Relaxed structures: WMo3S8

Biaxial strain was applied to WMo3S8 in the (010) plane. Positive strain is tensile. Indices refer to the conventional cell of the ordered crystal (Pmm2). On the hexagonal axes of the simpler crystal in which Mo and W aren't told apart, (010) is of the type {0001}. The atoms and the rest of the lattice relaxed, so that the only stress is the imposed one.

WMo3S8 (Pmm2), -3% biaxial strain in the (010) plane, relaxed in PBE+D3(BJ) (VASP):
{"group": "Pmm2", "cell": {"a": 3.055, "b": 12.212, "c": 5.292}, "sites": [["Mo", "1b", 0, 0.5, 0.6665], ["Mo", "1c", 0.5, 0, 0.8328], ["Mo", "1d", 0.5, 0.5, 0.1664], ["S", "2g", 0, 0.1314, 0.6673], ["S", "2g", 0, 0.3691, 0.3332], ["S", "2h", 0.5, 0.1314, 0.1664], ["S", "2h", 0.5, 0.3691, 0.8331], ["W", "1a", 0, 0, 0.3343]]}

WMo3S8 (Pmm2), -1.5% biaxial strain in the (010) plane, relaxed in PBE+D3(BJ) (VASP):
{"group": "Pmm2", "cell": {"a": 3.103, "b": 12.149, "c": 5.374}, "sites": [["Mo", "1b", 0, 0.5, 0.6665], ["Mo", "1c", 0.5, 0, 0.8327], ["Mo", "1d", 0.5, 0.5, 0.1665], ["S", "2g", 0, 0.1306, 0.6671], ["S", "2g", 0, 0.3699, 0.3332], ["S", "2h", 0.5, 0.1306, 0.1666], ["S", "2h", 0.5, 0.3699, 0.8331], ["W", "1a", 0, 0, 0.3344]]}

WMo3S8 (Pmm2), +1.5% biaxial strain in the (010) plane, relaxed in PBE+D3(BJ) (VASP):
{"group": "Pmm2", "cell": {"a": 3.197, "b": 12.025, "c": 5.538}, "sites": [["Mo", "1b", 0, 0.5, 0.6668], ["Mo", "1c", 0.5, 0, 0.8322], ["Mo", "1d", 0.5, 0.5, 0.1667], ["S", "2g", 0, 0.1293, 0.6663], ["S", "2g", 0, 0.3712, 0.3335], ["S", "2h", 0.5, 0.1292, 0.1668], ["S", "2h", 0.5, 0.3712, 0.8334], ["W", "1a", 0, 0, 0.3343]]}

WMo3S8 (Pmm2), +3% biaxial strain in the (010) plane, relaxed in PBE+D3(BJ) (VASP):
{"group": "Pmm2", "cell": {"a": 3.244, "b": 11.969, "c": 5.62}, "sites": [["Mo", "1b", 0, 0.5, 0.6668], ["Mo", "1c", 0.5, 0, 0.8321], ["Mo", "1d", 0.5, 0.5, 0.1667], ["S", "2g", 0, 0.1286, 0.6661], ["S", "2g", 0, 0.3718, 0.3335], ["S", "2h", 0.5, 0.1285, 0.167], ["S", "2h", 0.5, 0.3718, 0.8334], ["W", "1a", 0, 0, 0.3345]]}

WMo3S8 (Pmm2), +3% biaxial strain in the (010) plane, other dimensions held, relaxed in PBE+D3(BJ) (VASP):
{"group": "Pmm2", "cell": {"a": 3.244, "b": 12.085, "c": 5.62}, "sites": [["Mo", "1b", 0, 0.5, 0.6668], ["Mo", "1c", 0.5, 0, 0.8321], ["Mo", "1d", 0.5, 0.5, 0.1668], ["S", "2g", 0, 0.1275, 0.666], ["S", "2g", 0, 0.3729, 0.3335], ["S", "2h", 0.5, 0.1274, 0.167], ["S", "2h", 0.5, 0.3729, 0.8334], ["W", "1a", 0, 0, 0.3344]]}
